Relaxed structures: Sr4BiTe2Br

Films of Sr4BiTe2Br with (100) faces were cut to different thicknesses. Each has the bulk's composition, and bare surfaces. Indices refer to the conventional cell of the ordered crystal (I4/mmm). The in-plane lattice was held at the bulk's, and all atoms relaxed.

Sr4BiTe2Br (I4/mmm), relaxed in PBEsol:
{"group": "I4/mmm", "cell": {"a": 6.58, "c": 13.267}, "sites": [["Bi", "2a", 0, 0, 0], ["Br", "2b", 0, 0, 0.5], ["Sr", "4c", 0, 0.5, 0], ["Sr", "4e", 0, 0, 0.2441], ["Te", "4d", 0, 0.5, 0.25]]}

Sr4BiTe2Br (I4/mmm), relaxed in r2SCAN+D3(BJ)-ATM:
{"group": "I4/mmm", "cell": {"a": 6.636, "c": 13.402}, "sites": [["Bi", "2a", 0, 0, 0], ["Br", "2b", 0, 0, 0.5], ["Sr", "4c", 0, 0.5, 0], ["Sr", "4e", 0, 0, 0.2427], ["Te", "4d", 0, 0.5, 0.25]]}

The (100) surface of Sr4BiTe2Br (I4/mmm), 6.6 Å film, relaxed in HSE06:
16
Lattice="13.5072 0 0 0 6.6659 0 0 0 16.2899" pbc="T T F"
Bi 6.754 3.333 6.141
Sr 6.754 0 6.33
Te 3.261 0 6.366
Te 10.246 0 6.366
Sr 3.513 3.333 6.617
Sr 9.994 3.333 6.617
Br 0 3.333 6.684
Sr 0 0 6.872
Sr 6.754 3.333 9.418
Br 6.754 0 9.606
Sr 3.24 0 9.673
Sr 10.267 0 9.673
Te 3.493 3.333 9.924
Te 10.015 3.333 9.924
Sr 0 3.333 9.959
Bi 0 0 10.149

The (100) surface of Sr4BiTe2Br (I4/mmm), 6.6 Å film, relaxed in PBEsol:
16
Lattice="13.2666 0 0 0 6.5797 0 0 0 16.2899" pbc="T T F"
Bi 6.633 3.29 6.179
Te 3.219 0 6.38
Sr 6.633 0 6.356
Te 10.047 0 6.38
Sr 3.416 3.29 6.637
Sr 9.85 3.29 6.637
Br 0 3.29 6.707
Sr 0 0 6.875
Sr 6.633 3.29 9.415
Br 6.633 0 9.583
Sr 3.217 0 9.652
Sr 10.049 0 9.652
Sr 0 3.29 9.934
Te 3.414 3.29 9.91
Te 9.853 3.29 9.91
Bi 0 0 10.111

The (100) surface of Sr4BiTe2Br (I4/mmm), 6.6 Å film, relaxed in r2SCAN:
16
Lattice="13.497 0 0 0 6.6707 0 0 0 16.2899" pbc="T T F"
Bi 6.748 3.335 6.152
Sr 6.748 0 6.319
Te 3.26 0 6.365
Te 10.237 0 6.365
Sr 3.501 3.335 6.61
Sr 9.996 3.335 6.61
Br 0 3.335 6.698
Sr 0 0 6.868
Sr 6.748 3.335 9.421
Br 6.748 0 9.591
Sr 3.248 0 9.68
Sr 10.249 0 9.68
Te 3.489 3.335 9.925
Te 10.008 3.335 9.925
Sr 0 3.335 9.971
Bi 0 0 10.138

The (100) surface of Sr4BiTe2Br (I4/mmm), 9.9 Å film, relaxed in HSE06:
24
Lattice="13.5072 0 0 0 6.6659 0 0 0 19.5798" pbc="T T F"
Te 3.28 0 6.369
Sr 6.754 0 6.435
Te 10.227 0 6.369
Bi 6.754 3.333 6.39
Br 0 3.333 6.499
Sr 3.54 3.333 6.541
Sr 9.967 3.333 6.541
Sr 0 0 6.611
Bi 0 0 9.79
Sr 3.286 0 9.79
Br 6.754 0 9.79
Sr 10.221 0 9.79
Sr 0 3.333 9.79
Te 3.364 3.333 9.79
Sr 6.754 3.333 9.79
Te 10.143 3.333 9.79
Sr 0 0 12.969
Sr 3.54 3.333 13.039
Sr 9.967 3.333 13.039
Sr 6.754 0 13.145
Br 0 3.333 13.081
Te 3.28 0 13.211
Te 10.227 0 13.211
Bi 6.754 3.333 13.19

The (100) surface of Sr4BiTe2Br (I4/mmm), 9.9 Å film, relaxed in PBEsol:
24
Lattice="13.2666 0 0 0 6.5797 0 0 0 19.5798" pbc="T T F"
Te 3.235 0 6.414
Te 10.031 0 6.414
Bi 6.633 3.29 6.446
Sr 6.633 0 6.496
Sr 0 0 6.641
Br 0 3.29 6.55
Sr 3.44 3.29 6.578
Sr 9.827 3.29 6.578
Bi 0 0 9.79
Sr 3.262 0 9.79
Br 6.633 0 9.79
Sr 10.004 0 9.79
Sr 0 3.29 9.79
Te 3.306 3.29 9.79
Sr 6.633 3.29 9.79
Te 9.96 3.29 9.79
Sr 0 0 12.939
Br 0 3.29 13.03
Sr 3.44 3.29 13.002
Sr 9.827 3.29 13.002
Sr 6.633 0 13.084
Bi 6.633 3.29 13.134
Te 3.235 0 13.166
Te 10.031 0 13.166

The (100) surface of Sr4BiTe2Br (I4/mmm), 9.9 Å film, relaxed in r2SCAN:
24
Lattice="13.497 0 0 0 6.6707 0 0 0 19.5798" pbc="T T F"
Te 3.28 0 6.363
Sr 6.748 0 6.435
Te 10.217 0 6.363
Bi 6.748 3.335 6.399
Br 0 3.335 6.511
Sr 3.528 3.335 6.533
Sr 9.969 3.335 6.533
Sr 0 0 6.608
Bi 0 0 9.79
Sr 3.29 0 9.79
Br 6.748 0 9.79
Sr 10.207 0 9.79
Sr 0 3.335 9.79
Te 3.364 3.335 9.79
Sr 6.748 3.335 9.79
Te 10.132 3.335 9.79
Sr 0 0 12.972
Sr 3.528 3.335 13.047
Sr 9.969 3.335 13.047
Sr 6.748 0 13.145
Br 0 3.335 13.069
Te 3.28 0 13.217
Te 10.217 0 13.217
Bi 6.748 3.335 13.181

The (100) surface of Sr4BiTe2Br (I4/mmm), 13.2 Å film, relaxed in HSE06:
32
Lattice="13.5072 0 0 0 6.6659 0 0 0 22.8697" pbc="T T F"
Te 3.272 0 6.33
Te 10.235 0 6.33
Bi 6.754 3.333 6.278
Sr 6.754 0 6.353
Br 0 3.333 6.539
Sr 3.527 3.333 6.535
Sr 9.98 3.333 6.535
Sr 0 0 6.694
Sr 6.754 3.333 9.644
Sr 3.269 0 9.717
Br 6.754 0 9.709
Sr 10.238 0 9.717
Sr 0 3.333 9.823
Te 3.375 3.333 9.798
Te 10.133 3.333 9.798
Bi 0 0 9.905
Sr 6.754 0 13.047
Bi 6.754 3.333 12.965
Te 3.379 0 13.072
Te 10.128 0 13.072
Sr 0 0 13.226
Br 0 3.333 13.161
Sr 3.485 3.333 13.153
Sr 10.022 3.333 13.153
Sr 6.754 3.333 16.176
Sr 3.226 0 16.335
Br 6.754 0 16.331
Sr 10.281 0 16.335
Sr 0 3.333 16.517
Te 3.481 3.333 16.54
Te 10.026 3.333 16.54
Bi 0 0 16.592

The (100) surface of Sr4BiTe2Br (I4/mmm), 13.2 Å film, relaxed in PBEsol:
32
Lattice="13.2666 0 0 0 6.5797 0 0 0 22.8697" pbc="T T F"
Te 3.228 0 6.391
Sr 6.633 0 6.434
Te 10.038 0 6.391
Bi 6.633 3.29 6.356
Br 0 3.29 6.615
Sr 3.428 3.29 6.598
Sr 9.839 3.29 6.598
Sr 0 0 6.742
Sr 3.246 0 9.736
Br 6.633 0 9.732
Sr 10.021 0 9.736
Sr 6.633 3.29 9.67
Te 3.316 3.29 9.825
Te 9.951 3.29 9.825
Bi 0 0 9.922
Sr 0 3.29 9.853
Bi 6.633 3.29 12.948
Te 3.318 0 13.044
Sr 6.633 0 13.017
Te 9.949 0 13.044
Br 0 3.29 13.137
Sr 3.387 3.29 13.134
Sr 9.879 3.29 13.134
Sr 0 0 13.2
Sr 6.633 3.29 16.127
Sr 3.206 0 16.272
Br 6.633 0 16.255
Sr 10.061 0 16.272
Sr 0 3.29 16.436
Bi 0 0 16.514
Te 3.405 3.29 16.479
Te 9.862 3.29 16.479

The (100) surface of Sr4BiTe2Br (I4/mmm), 13.2 Å film, relaxed in r2SCAN:
32
Lattice="13.497 0 0 0 6.6707 0 0 0 22.8697" pbc="T T F"
Te 3.272 0 6.323
Te 10.225 0 6.323
Bi 6.748 3.335 6.29
Sr 6.748 0 6.352
Sr 3.515 3.335 6.525
Sr 9.981 3.335 6.525
Br 0 3.335 6.551
Sr 0 0 6.687
Sr 6.748 3.335 9.648
Sr 3.273 0 9.716
Br 6.748 0 9.708
Sr 10.224 0 9.716
Sr 0 3.335 9.828
Te 3.373 3.335 9.795
Te 10.124 3.335 9.795
Bi 0 0 9.899
Sr 6.748 0 13.041
Bi 6.748 3.335 12.97
Te 3.376 0 13.075
Te 10.121 0 13.075
Sr 0 0 13.221
Br 0 3.335 13.162
Sr 3.476 3.335 13.153
Sr 10.021 3.335 13.153
Sr 6.748 3.335 16.183
Sr 3.233 0 16.345
Br 6.748 0 16.318
Sr 10.264 0 16.345
Sr 0 3.335 16.518
Te 3.477 3.335 16.547
Te 10.02 3.335 16.547
Bi 0 0 16.579

The (100) surface of Sr4BiTe2Br (I4/mmm), 16.4 Å film, relaxed in HSE06:
40
Lattice="13.5072 0 0 0 6.6659 0 0 0 26.1595" pbc="T T F"
Te 3.279 0 6.305
Te 10.229 0 6.305
Bi 6.754 3.333 6.325
Sr 6.754 0 6.367
Br 0 3.333 6.475
Sr 3.535 3.333 6.506
Sr 9.972 3.333 6.506
Sr 0 0 6.61
Sr 3.277 0 9.704
Br 6.754 0 9.729
Sr 10.23 0 9.704
Sr 6.754 3.333 9.707
Bi 0 0 9.807
Sr 0 3.333 9.753
Te 3.371 3.333 9.761
Te 10.136 3.333 9.761
Sr 0 0 13.08
Te 3.374 0 13.08
Sr 6.754 0 13.08
Te 10.133 0 13.08
Br 0 3.333 13.08
Sr 3.504 3.333 13.08
Bi 6.754 3.333 13.08
Sr 10.003 3.333 13.08
Bi 0 0 16.352
Br 6.754 0 16.431
Sr 0 3.333 16.407
Te 3.371 3.333 16.399
Te 10.136 3.333 16.399
Sr 3.277 0 16.455
Sr 10.23 0 16.455
Sr 6.754 3.333 16.452
Sr 0 0 19.549
Br 0 3.333 19.685
Sr 3.535 3.333 19.654
Sr 9.972 3.333 19.654
Sr 6.754 0 19.792
Bi 6.754 3.333 19.835
Te 3.279 0 19.855
Te 10.229 0 19.855

The (100) surface of Sr4BiTe2Br (I4/mmm), 16.4 Å film, relaxed in PBEsol:
40
Lattice="13.2666 0 0 0 6.5797 0 0 0 26.1595" pbc="T T F"
Te 3.234 0 6.389
Te 10.033 0 6.389
Bi 6.633 3.29 6.427
Sr 6.633 0 6.474
Br 0 3.29 6.571
Sr 3.435 3.29 6.587
Sr 9.832 3.29 6.587
Sr 0 0 6.679
Sr 3.253 0 9.748
Sr 10.013 0 9.748
Bi 0 0 9.846
Br 6.633 0 9.778
Sr 0 3.29 9.803
Te 3.312 3.29 9.806
Sr 6.633 3.29 9.756
Te 9.955 3.29 9.806
Sr 0 0 13.08
Te 3.313 0 13.08
Sr 6.633 0 13.08
Te 9.954 0 13.08
Br 0 3.29 13.08
Sr 3.405 3.29 13.08
Bi 6.633 3.29 13.08
Sr 9.862 3.29 13.08
Bi 0 0 16.314
Sr 3.253 0 16.411
Br 6.633 0 16.382
Sr 10.013 0 16.411
Sr 0 3.29 16.356
Te 3.312 3.29 16.354
Sr 6.633 3.29 16.404
Te 9.955 3.29 16.354
Sr 0 0 19.48
Br 0 3.29 19.589
Sr 3.435 3.29 19.572
Sr 9.832 3.29 19.572
Sr 6.633 0 19.686
Bi 6.633 3.29 19.732
Te 3.234 0 19.77
Te 10.033 0 19.77

The (100) surface of Sr4BiTe2Br (I4/mmm), 16.4 Å film, relaxed in r2SCAN:
40
Lattice="13.497 0 0 0 6.6707 0 0 0 26.1595" pbc="T T F"
Te 3.278 0 6.296
Te 10.219 0 6.296
Bi 6.748 3.335 6.334
Sr 6.748 0 6.366
Br 0 3.335 6.487
Sr 3.523 3.335 6.494
Sr 9.974 3.335 6.494
Sr 0 0 6.605
Sr 3.281 0 9.702
Br 6.748 0 9.729
Sr 10.216 0 9.702
Sr 6.748 3.335 9.708
Bi 0 0 9.805
Sr 0 3.335 9.758
Te 3.37 3.335 9.757
Te 10.127 3.335 9.757
Sr 0 0 13.08
Te 3.372 0 13.08
Sr 6.748 0 13.08
Te 10.125 0 13.08
Br 0 3.335 13.08
Sr 3.495 3.335 13.08
Bi 6.748 3.335 13.08
Sr 10.002 3.335 13.08
Bi 0 0 16.355
Br 6.748 0 16.431
Sr 0 3.335 16.401
Te 3.37 3.335 16.403
Te 10.127 3.335 16.403
Sr 3.281 0 16.458
Sr 10.216 0 16.458
Sr 6.748 3.335 16.451
Sr 0 0 19.554
Br 0 3.335 19.673
Sr 3.523 3.335 19.665
Sr 9.974 3.335 19.665
Sr 6.748 0 19.794
Bi 6.748 3.335 19.825
Te 3.278 0 19.864
Te 10.219 0 19.864

The (100) surface of Sr4BiTe2Br (I4/mmm), 16.4 Å film, relaxed in r2SCAN+D3(BJ)-ATM:
40
Lattice="13.4016 0 0 0 6.6359 0 0 0 26.1595" pbc="T T F"
Te 3.257 0 6.32
Te 10.144 0 6.32
Sr 6.701 0 6.39
Bi 6.701 3.318 6.366
Br 0 3.318 6.515
Sr 3.484 3.318 6.517
Sr 9.918 3.318 6.517
Sr 0 0 6.629
Sr 3.271 0 9.718
Br 6.701 0 9.744
Sr 10.131 0 9.718
Sr 6.701 3.318 9.725
Bi 0 0 9.82
Sr 0 3.318 9.778
Te 3.346 3.318 9.773
Te 10.055 3.318 9.773
Sr 0 0 13.08
Te 3.348 0 13.08
Sr 6.701 0 13.08
Te 10.054 0 13.08
Br 0 3.318 13.08
Sr 3.458 3.318 13.08
Bi 6.701 3.318 13.08
Sr 9.944 3.318 13.08
Bi 0 0 16.34
Sr 3.271 0 16.442
Br 6.701 0 16.415
Sr 10.131 0 16.442
Sr 0 3.318 16.382
Te 3.346 3.318 16.387
Sr 6.701 3.318 16.434
Te 10.055 3.318 16.387
Sr 0 0 19.53
Br 0 3.318 19.645
Sr 3.484 3.318 19.642
Sr 9.918 3.318 19.642
Te 3.257 0 19.84
Sr 6.701 0 19.769
Te 10.144 0 19.84
Bi 6.701 3.318 19.793
